Computed properties of V4CN3 (Pm-3m)

V4CN3 was derived from Ti4CN3 (Pm-3m; itself made from TiN by substitution) by replacing Ti by V.

PBE: plane-wave DFT (VASP), gave the structure
PET-OMat-S: machine-learned potential, relaxed for itself

Computing times, on virtual CPUs of a shared server
Method | k-points | One run
PBE (VASP) | 8×8×8 | 70 s on 1 CPU
TPSS (VASP) | 8×8×8 | 3.7 min on 2 CPUs
PET-OMat-S | n/a | under 1 s on 1 CPU
One run is the wall time to compute the 8-atom cell from scratch, at fixed geometry with those k-points, plus any analysis of its bands, orbitals and charges, which differs between methods.

A machine-learned potential finds that this structure, once disturbed, distorts and gains at least 9 meV per atom. The density of states is a broadened average over interpolated bands, and can be 20% or more from the value at the Fermi level itself. PBE: This metal's phonons change too much with the k-mesh or smearing to give. The formation energy's elemental references include diamond-cubic C.

The crystal is cubic (Pm-3m). Its primitive cell in JSON:
{"lattice_angstrom": [[4.1282, 0.0, 0.0], [0.0, 4.1282, 0.0], [0.0, 0.0, 4.1282]], "species": ["C", "N", "N", "N", "V", "V", "V", "V"], "fractional": [[0.0, 0.0, 0.0], [0.5, 0.0, 0.5], [0.5, 0.5, 0.0], [0.0, 0.5, 0.5], [0.0, 0.5, 0.0], [0.5, 0.5, 0.5], [0.0, 0.0, 0.5], [0.5, 0.0, 0.0]]}

At 0 K, PBE finds it unstable, with imaginary vibration at the zone centre (down to 148i cm⁻¹).

Property | Method and value
Formation energy (eV/atom) | PBE gives −0.875, PET-OMat-S gives −0.895
Volume per atom (Å³) | PBE gives 8.79, PET-OMat-S gives 8.84
Bulk modulus (GPa) | PBE gives 314, PET-OMat-S gives 303
Density of states at E_F (states/eV per atom) | PBE gives 0.78

It has no band gap in PBE, and the states at the Fermi level are mainly V d. The tight-binding model GFN1-xTB disagrees on the bulk modulus, giving 183 GPa.

A sample of this composition has been made, with a cell that fits Fm-3m (Roldán et al., 2014).